Monoclinic W2Mo2SeTe7 from first principles

The starting structure is that of MoTe2 (P6_3/mmc), with 1/8 of the Te replaced by Se and 1/2 of the Mo replaced by W in one ordered arrangement.

r2SCAN+rVV10: meta-GGA DFT (VASP), gave the structure
HSE06: hybrid DFT (VASP), at the r2SCAN+rVV10 geometry
rev-vdW-DF2: plane-wave DFT (VASP), relaxed for itself

Computing times, on virtual CPUs of a shared Intel Xeon server
Method | k-points | One run
r2SCAN+rVV10 (VASP) | 7×4×7 | not given
rev-vdW-DF2 (VASP) | 7×4×7 | not given
HSE06 (VASP) | 4×2×4 | not given
PBEsol+DMFT (w2dynamics) | 10×6×10 | 53 min on 16 CPUs
One run is the wall time to compute the 12-atom cell from scratch, at fixed geometry with those k-points, plus any analysis of its bands, orbitals and charges, which differs between methods. DMFT's k-points and times are for primitive cells, which can have fewer atoms, and one run covers its bands and all the iterations of its loop.

Spin-orbit coupling is left out of the properties listed below, though the crystal holds Te and W.

Property | r2SCAN+rVV10 | HSE06 | rev-vdW-DF2
Band gap (eV) | 0.84 | 1.17 | 0.71
Formation energy (eV/atom) | −0.245 | n/a | −0.206
Volume per atom (Å³) | 25.20 | n/a | 24.83
Harmonic-mean electron mass (m_e) | 0.670 | n/a | n/a
Harmonic-mean hole mass (m_e) | 1.56 | n/a | n/a

In r2SCAN+rVV10 the gap is indirect; the valence edge is mainly Mo d and W d; the conduction edge is mainly Mo d and W d. Dynamical mean-field theory (PBEsol+DMFT in w2dynamics; U = 3.2 eV and J = 0.53 eV on Mo d; a static U of 3 eV on Se p and 2 eV on Te p) describes the paramagnet at 600 K. Such results depend on U and J, and a gap is typically 0.6 eV off. The paramagnet is an insulator, whose states are 33% Mo d just below the gap and 45% just above. It has a gap of about 0.8 eV and no large unscreened d moment.

{"space_group": "Cm (No. 8)", "abc_angstrom": [28.918, 3.514, 6.089], "angles": [90, 102.14, 90], "sites": [["Se", "2a", 0.5665, 0, 0.2344], ["Mo", "2a", 0.6229, 0, 0.9622], ["Mo", "2a", 0.3756, 0, 0.0436], ["Te", "2a", 0.8116, 0, 0.1446], ["Te", "2a", 0.6881, 0, 0.3556], ["Te", "2a", 0.94, 0, 0.2718], ["Te", "2a", 0.312, 0, 0.6455], ["Te", "2a", 0.0592, 0, 0.7257], ["Te", "2a", 0.186, 0, 0.8515], ["Te", "2a", 0.4396, 0, 0.7741], ["W", "2a", 0.8759, 0, 0.5407], ["W", "2a", 0.1226, 0, 0.4502]]}